Computed properties of TaNb4Ru5 (P4/m)

The starting structure is that of NbRu (Pm-3m), with 1/5 of the Nb replaced by Ta in one ordered arrangement.

Method
r2SCAN: meta-GGA DFT (our DFT code), gave the structure
HSE06: hybrid DFT (our DFT code), at the r2SCAN geometry
PBEsol: plane-wave DFT (our DFT code), relaxed for itself
PET-OMAD-S: machine-learned potential, relaxed for itself

Computing times, on virtual CPUs of a shared AMD EPYC server
Method | k-points | One run
r2SCAN (our DFT code) | 5×5×11 | 64 s on 1 CPU
r2SCAN (VASP) | 5×5×11 | not given
PBEsol (our DFT code) | 5×5×11 | 44 s on 1 CPU
HSE06 (our DFT code) | 5×5×10 | 58 s on 8 CPUs
HISS (our DFT code) | 5×5×10 | 66 s on 8 CPUs
PET-OMAD-S | n/a | under 1 s on 1 CPU
One run is the wall time to compute the 10-atom cell from scratch, at fixed geometry with those k-points, plus any analysis of its bands, orbitals and charges, which differs between methods.

HSE06 tends to make a metal's bands too wide and its moments too large, so a GGA is often nearer to measurement. The density of states is a broadened average over interpolated bands, and can be 20% or more from the value at the Fermi level itself.

Structure
data_TaNb4Ru5
_symmetry_space_group_name_H-M 'P4/m'
_symmetry_Int_Tables_number 83
_cell_length_a 7.206
_cell_length_b 7.206
_cell_length_c 3.051
_cell_angle_alpha 90
_cell_angle_beta 90
_cell_angle_gamma 90
loop_
_atom_site_label
_atom_site_fract_x
_atom_site_fract_y
_atom_site_fract_z
Nb1 0.1837 0.4225 0
Ru1 0.2735 0.1305 0.5
Ru2 0.5 0.5 0.5
Ta1 0 0 0

Properties
Property | r2SCAN | HSE06 | PBEsol | PET-OMAD-S
Formation energy (eV/atom) | −0.292 | n/a | −0.225 | −0.210
Volume per atom (Å³) | 15.84 | n/a | 15.54 | 15.53
Bulk modulus (GPa) | n/a | n/a | 254 | 240
Density of states at E_F (states/eV per atom) | 0.72 | 0.46 | 0.83 | n/a
Shear modulus (GPa) | n/a | n/a | 65 | 53
Debye temperature from elasticity (K) | n/a | n/a | 322 | 293
Highest phonon at Γ (cm⁻¹) | n/a | n/a | 237 | 235

It has no band gap in r2SCAN, and the states at the Fermi level are mainly Nb d and Ru d. It has none in HSE06 or HISS either.

Stability
At 0 K, PBEsol finds no imaginary vibration at the zone centre.